Relaxed structures: MgPbZr2S6

In MgPbZr2S6, one Zr atom in 6 was replaced by Sb or Ta. All runs used one cell of 30 atoms, in which the atoms and the lattice relaxed.

MgPbZr2S6 (Pm), relaxed in PBEsol:
{"group": "Pm", "cell": {"a": 4.325, "b": 9.962, "c": 6.294, "beta": 90.03}, "sites": [["Mg", "1a", 0.0001, 0, 0.4678], ["Pb", "1b", 0.9996, 0.5, 0.0895], ["S", "1a", 0.5003, 0, 0.6468], ["S", "1b", 0.5004, 0.5, 0.4319], ["S", "2c", 0, 0.2335, 0.3736], ["S", "2c", 0.4997, 0.3233, 0.9278], ["Zr", "2c", 0.5001, 0.2659, 0.5708]]}

Ta substituting for Zr in MgPbZr2S6 (Pm), 1 in 6, relaxed in PBEsol:
30
Lattice="4.3766 -0.0248 6.1967 -0.002 9.8772 -0.0366 -8.7642 -0.0221 6.2045" pbc="T T T"
S -2.238 -0.006 2.214
Zr -2.215 7.278 2.643
Zr -2.21 2.602 2.652
Mg -0.01 -0.009 3.226
Mg -4.391 -0.002 3.372
S 2.225 4.85 3.443
S -2.26 4.942 3.49
S 0.055 2.349 3.726
S -0.031 7.546 3.813
S -4.396 2.322 3.9
S -4.372 7.564 3.941
Pb -0.042 4.913 5.605
Pb -4.23 4.976 5.629
S -2.137 3.111 6.576
S 2.143 3.142 6.599
S -2.139 6.683 6.632
S 2.15 6.689 6.568
S -6.58 3.096 6.734
S -6.592 6.595 6.661
S -6.556 0.009 8.439
S -2.175 9.828 8.402
Zr -2.189 2.58 8.845
Ta -6.561 2.563 8.868
Zr -6.573 7.232 8.883
Zr -2.173 7.202 8.913
Mg -4.37 9.837 9.454
S -2.164 4.882 9.733
S -4.427 2.31 9.989
S -4.367 7.52 10.083
Pb -4.538 4.956 11.81
